Relaxed structures: GaAlNP

In GaAlNP, every P atom was replaced by As or Sb. Each began in the structure of GaAlNP, and the atoms and the lattice relaxed within its symmetry.

GaAlNAs (P3m1), held on the lattice of GaAlNP, relaxed in PBE (VASP):
{"group": "P3m1", "cell": {"a": 3.528, "c": 11.655}, "sites": [["Al", "1a", 0, 0, 0.2523], ["Al", "1a", 0, 0, 0.7513], ["As", "1a", 0, 0, 0.9557], ["As", "1c", "2/3", "1/3", 0.6599], ["Ga", "1c", "2/3", "1/3", 0.0495], ["Ga", "1c", "2/3", "1/3", 0.4529], ["N", "1a", 0, 0, 0.4119], ["N", "1c", "2/3", "1/3", 0.2164]]}
